Crystal record: Y4Al3N7 (R3m)

This crystal was modelled from Sc4In3N7 (R3m; itself made from ScN by substitution) by replacing In by Al, then replacing Sc by Y.

How was it computed?
We optimised the atoms and lattice with plane-wave PBEsol in our DFT code, keeping the symmetry. For comparison we relaxed it with the hybrid HSE06 (our DFT code) and the machine-learned potential PET-OMat-S.

Computing times, on virtual CPUs of a shared AMD EPYC server
Method | k-points | One run
PBEsol (our DFT code) | 11×11×11 | 2.8 min on 1 CPU
r2SCAN (our DFT code) | 11×11×11 | 3.1 min on 1 CPU
HISS (our DFT code) | 10×10×10 | 76 s on 16 CPUs
HSE06 (our DFT code) | 10×10×10 | 1.7 min on 16 CPUs
HSE06 (VASP) | 6×6×6 | not given
PET-OMat-S | n/a | under 1 s on 1 CPU
One run is the wall time to compute the 14-atom cell from scratch, at fixed geometry with those k-points, plus any analysis of its bands, orbitals and charges, which differs between methods.

Where are the atoms?
Trigonal, R3m (No. 160, hexagonal axes), with a = 3.226 Å, c = 54.702 Å
N 3a (0, 0, 0.6395), 3a (0, 0, 0.9202), 3a (0, 0, 0.2124), 3a (0, 0, 0.5046), 3a (0, 0, 0.7857), 3a (0, 0, 0.0784), 3a (0, 0, 0.3591)
Y 3a (0, 0, 0.9993), 3a (0, 0, 0.2797), 3a (0, 0, 0.1451), 3a (0, 0, 0.7190)
Al 3a (0, 0, 0.5667), 3a (0, 0, 0.8582), 3a (0, 0, 0.4320)

Y has 6 N at 2.35 to 2.36 Å; Al has 6 N at 2.16 to 2.19 Å.

What does the calculation predict?
Property | Method and value
Band gap (eV) | PBEsol gives 0.18, HSE06 gives 1.19
Formation energy (eV/atom) | PBEsol gives −1.403, HSE06 gives −1.355, PET-OMat-S gives −1.333
Volume per atom (Å³) | PBEsol gives 11.74, HSE06 gives 11.79, PET-OMat-S gives 12.02
Harmonic-mean electron mass (m_e) | HSE06 gives 0.351
Harmonic-mean hole mass (m_e) | HSE06 gives 0.46

The hybrid HISS in our DFT code disagrees on the band gap, giving 1.69 eV.

What is known of its stability?
At 0 K, PBEsol finds no imaginary vibration at the zone centre, though PET-OMat-S finds it unstable, with imaginary vibration at the zone centre (down to 61i cm⁻¹).